Crystal record: WNb2S4Se2 (P3m1)

This crystal was modelled from WV2S4Se2 (P3m1) by replacing V by Nb.

How was it computed?
The geometry is from r2SCAN+D3(BJ) (VASP, 500 eV cutoff) under symmetry constraints. Values from BEEF-vdW (VASP) follow a separate relaxation.

Computing times, on virtual CPUs of a shared Intel Xeon server
Method | k-points | One run
r2SCAN+D3(BJ) (VASP) | 12×12×2 | not given
BEEF-vdW (VASP) | 12×12×2 | not given
PBEsol+DMFT (w2dynamics) | 12×12×2 | 28 min on 8 CPUs
One run is the wall time to compute the 9-atom cell from scratch, at fixed geometry with those k-points, plus any analysis of its bands, orbitals and charges, which differs between methods. DMFT's k-points and times are for primitive cells, which can have fewer atoms, and one run covers its bands and all the iterations of its loop.

A machine-learned potential finds that this structure, once disturbed, distorts and gains at least 14 meV per atom. The formation energy's elemental references include the S8 molecule. BEEF-vdW is a GGA with nonlocal correlation for dispersion forces, fitted with surface chemistry in mind. The density of states is a broadened average over interpolated bands, and can be 20% or more from the value at the Fermi level itself.

Where are the atoms?
The crystal is trigonal (P3m1). Its primitive cell in extended XYZ format, in Å:
9
Lattice="3.3213 0 0 -1.6607 2.8763 0 0 0 19.1536" pbc="T T T"
S 0 0 4.505
S 0 0 7.612
S 0 1.918 1.517
S 0 1.918 17.563
Nb 0 0 19.119
Nb 0 1.918 6.053
Se 0 1.918 10.675
Se 0 1.918 13.989
W 0 0 12.332

What does the calculation predict?
Formation energy (eV/atom): r2SCAN+D3(BJ) gives −1.043, BEEF-vdW gives −0.893
Volume per atom (Å³): r2SCAN+D3(BJ) gives 20.33, BEEF-vdW gives 21.88
Density of states at E_F (states/eV per atom): r2SCAN+D3(BJ) gives 0.65, BEEF-vdW gives 0.72

It has no band gap in r2SCAN+D3(BJ), and the states at the Fermi level are mainly Nb d. Dynamical mean-field theory (PBEsol+DMFT in w2dynamics; U = 3 eV and J = 0.48 eV on Nb d; a static U of 3 eV on S p and 3 eV on Se p) describes the paramagnet at 600 K. Such results depend on U and J, and some true Mott insulators stay metals. The paramagnet is a Fermi liquid. It has a mass enhancement of 1.2 and no large unscreened d moment.